Relaxed structures: Al3BN2P2

In Al3BN2P2, every Al atom was replaced by Ga or In. Each began in the structure of Al3BN2P2, and the atoms and the lattice relaxed within its symmetry.

Al3BN2P2 (P-4m2), relaxed in LDA (Quantum ESPRESSO):
{"group": "P-4m2", "cell": {"a": 3.292, "c": 9.282}, "sites": [["Al", "1b", 0.5, 0.5, 0], ["Al", "2e", 0, 0, 0.2139], ["B", "1c", 0.5, 0.5, 0.5], ["N", "2g", 0, 0.5, 0.1056], ["P", "2g", 0, 0.5, 0.6167]]}

Al3BN2P2 (P-4m2), relaxed in r2SCAN-L (VASP):
{"group": "P-4m2", "cell": {"a": 3.317, "c": 9.321}, "sites": [["Al", "1b", 0.5, 0.5, 0], ["Al", "2e", 0, 0, 0.2144], ["B", "1c", 0.5, 0.5, 0.5], ["N", "2g", 0, 0.5, 0.1054], ["P", "2g", 0, 0.5, 0.6182]]}

Al3BN2P2 (P-4m2), relaxed in vdW-DF-C09 (SIESTA):
{"group": "P-4m2", "cell": {"a": 3.344, "c": 9.377}, "sites": [["Al", "1b", 0.5, 0.5, 0], ["Al", "2e", 0, 0, 0.214], ["B", "1c", 0.5, 0.5, 0.5], ["N", "2g", 0, 0.5, 0.1051], ["P", "2g", 0, 0.5, 0.6179]]}

Ga3BN2P2 (P-4m2), relaxed in LDA (Quantum ESPRESSO):
{"group": "P-4m2", "cell": {"a": 3.322, "c": 9.447}, "sites": [["B", "1c", 0.5, 0.5, 0.5], ["Ga", "1b", 0.5, 0.5, 0], ["Ga", "2e", 0, 0, 0.2236], ["N", "2g", 0, 0.5, 0.1105], ["P", "2g", 0, 0.5, 0.6142]]}

Ga3BN2P2 (P-4m2), relaxed in r2SCAN-L (VASP):
{"group": "P-4m2", "cell": {"a": 3.364, "c": 9.557}, "sites": [["B", "1c", 0.5, 0.5, 0.5], ["Ga", "1b", 0.5, 0.5, 0], ["Ga", "2e", 0, 0, 0.2244], ["N", "2g", 0, 0.5, 0.1108], ["P", "2g", 0, 0.5, 0.6145]]}

Ga3BN2P2 (P-4m2), relaxed in vdW-DF-C09 (SIESTA):
{"group": "P-4m2", "cell": {"a": 3.378, "c": 9.591}, "sites": [["B", "1c", 0.5, 0.5, 0.5], ["Ga", "1b", 0.5, 0.5, 0], ["Ga", "2e", 0, 0, 0.2237], ["N", "2g", 0, 0.5, 0.1104], ["P", "2g", 0, 0.5, 0.6147]]}

In3BN2P2 (P-4m2), relaxed in LDA (Quantum ESPRESSO):
{"group": "P-4m2", "cell": {"a": 3.492, "c": 10.525}, "sites": [["B", "1c", 0.5, 0.5, 0.5], ["In", "1b", 0.5, 0.5, 0], ["In", "2e", 0, 0, 0.2349], ["N", "2g", 0, 0.5, 0.1175], ["P", "2g", 0, 0.5, 0.5987]]}

In3BN2P2 (P-4m2), relaxed in r2SCAN-L (VASP):
{"group": "P-4m2", "cell": {"a": 3.558, "c": 10.674}, "sites": [["B", "1c", 0.5, 0.5, 0.5], ["In", "1b", 0.5, 0.5, 0], ["In", "2e", 0, 0, 0.2358], ["N", "2g", 0, 0.5, 0.1177], ["P", "2g", 0, 0.5, 0.5993]]}

Ga3BN2P2 (P-4m2), held on the lattice of Al3BN2P2, relaxed in LDA (Quantum ESPRESSO):
{"group": "P-4m2", "cell": {"a": 3.292, "c": 9.282}, "sites": [["B", "1c", 0.5, 0.5, 0.5], ["Ga", "1b", 0.5, 0.5, 0], ["Ga", "2e", 0, 0, 0.2232], ["N", "2g", 0, 0.5, 0.1103], ["P", "2g", 0, 0.5, 0.6141]]}

Ga3BN2P2 (P-4m2), held on the lattice of Al3BN2P2, relaxed in r2SCAN-L (VASP):
{"group": "P-4m2", "cell": {"a": 3.317, "c": 9.321}, "sites": [["B", "1c", 0.5, 0.5, 0.5], ["Ga", "1b", 0.5, 0.5, 0], ["Ga", "2e", 0, 0, 0.2234], ["N", "2g", 0, 0.5, 0.1103], ["P", "2g", 0, 0.5, 0.6145]]}
